Relaxed structures: Cs2CdZnF6

The Zn and Cd atoms of Cs2CdZnF6 were arranged in different patterns on the sites that they share. All patterns used one cell of 20 atoms with 4 of these sites, and the atoms and the lattice relaxed.

Cs2CdZnF6 (I4/mmm), relaxed in HSE06 (VASP):
{"group": "I4/mmm", "cell": {"a": 6.186, "c": 8.748}, "sites": [["Cd", "2a", 0, 0, 0], ["Cs", "4d", 0, 0.5, 0.25], ["F", "4e", 0, 0, 0.261], ["F", "8h", 0.2392, 0.2392, 0.5], ["Zn", "2b", 0, 0, 0.5]]}

Cs2CdZnF6 (started in I4/mmm), relaxed in PBEsol (VASP):
{"group": "Fm-3m", "cell": {"a": 8.658}, "sites": [["Cd", "4a", 0, 0, 0], ["Cs", "8c", 0.25, 0.25, 0.25], ["F", "24e", 0, 0, 0.2612], ["Zn", "4b", 0, 0, 0.5]]}

Cs2CdZnF6 (I4/mmm), relaxed in r2SCAN (VASP):
{"group": "I4/mmm", "cell": {"a": 6.144, "c": 8.691}, "sites": [["Cd", "2a", 0, 0, 0], ["Cs", "4d", 0, 0.5, 0.25], ["F", "4e", 0, 0, 0.2614], ["F", "8h", 0.2384, 0.2384, 0.5], ["Zn", "2b", 0, 0, 0.5]]}

Cs2CdZnF6 (P4/mmm), P4/mmm order with 67% unlike pairs, relaxed in HSE06 (VASP):
{"group": "P4/mmm", "cell": {"a": 6.163, "c": 4.427}, "sites": [["Cd", "1d", 0.5, 0.5, 0.5], ["Cs", "2f", 0, 0.5, 0], ["F", "1a", 0, 0, 0], ["F", "1c", 0.5, 0.5, 0], ["F", "4k", 0.2371, 0.2371, 0.5], ["Zn", "1b", 0, 0, 0.5]]}

Cs2CdZnF6 (P4/mmm), P4/mmm order with 67% unlike pairs, relaxed in PBEsol (VASP):
{"group": "P4/mmm", "cell": {"a": 6.1, "c": 4.381}, "sites": [["Cd", "1d", 0.5, 0.5, 0.5], ["Cs", "2f", 0, 0.5, 0], ["F", "1a", 0, 0, 0], ["F", "1c", 0.5, 0.5, 0], ["F", "4k", 0.237, 0.237, 0.5], ["Zn", "1b", 0, 0, 0.5]]}

Cs2CdZnF6 (P4/mmm), P4/mmm order with 67% unlike pairs, relaxed in r2SCAN (VASP):
{"group": "P4/mmm", "cell": {"a": 6.121, "c": 4.397}, "sites": [["Cd", "1d", 0.5, 0.5, 0.5], ["Cs", "2f", 0, 0.5, 0], ["F", "1a", 0, 0, 0], ["F", "1c", 0.5, 0.5, 0], ["F", "4k", 0.2365, 0.2365, 0.5], ["Zn", "1b", 0, 0, 0.5]]}

Cs2CdZnF6 (P4/mmm), P4/mmm order with 33% unlike pairs, relaxed in HSE06 (VASP):
{"group": "P4/mmm", "cell": {"a": 4.415, "c": 8.697}, "sites": [["Cd", "1a", 0, 0, 0], ["Cs", "2h", 0.5, 0.5, 0.2602], ["F", "2e", 0, 0.5, 0.5], ["F", "2f", 0, 0.5, 0], ["F", "2g", 0, 0, 0.2703], ["Zn", "1b", 0, 0, 0.5]]}

Cs2CdZnF6 (P4/mmm), P4/mmm order with 33% unlike pairs, relaxed in PBEsol (VASP):
{"group": "P4/mmm", "cell": {"a": 4.369, "c": 8.604}, "sites": [["Cd", "1a", 0, 0, 0], ["Cs", "2h", 0.5, 0.5, 0.26], ["F", "2e", 0, 0.5, 0.5], ["F", "2f", 0, 0.5, 0], ["F", "2g", 0, 0, 0.2697], ["Zn", "1b", 0, 0, 0.5]]}

Cs2CdZnF6 (P4/mmm), P4/mmm order with 33% unlike pairs, relaxed in r2SCAN (VASP):
{"group": "P4/mmm", "cell": {"a": 4.387, "c": 8.625}, "sites": [["Cd", "1a", 0, 0, 0], ["Cs", "2h", 0.5, 0.5, 0.2592], ["F", "2e", 0, 0.5, 0.5], ["F", "2f", 0, 0.5, 0], ["F", "2g", 0, 0, 0.2701], ["Zn", "1b", 0, 0, 0.5]]}
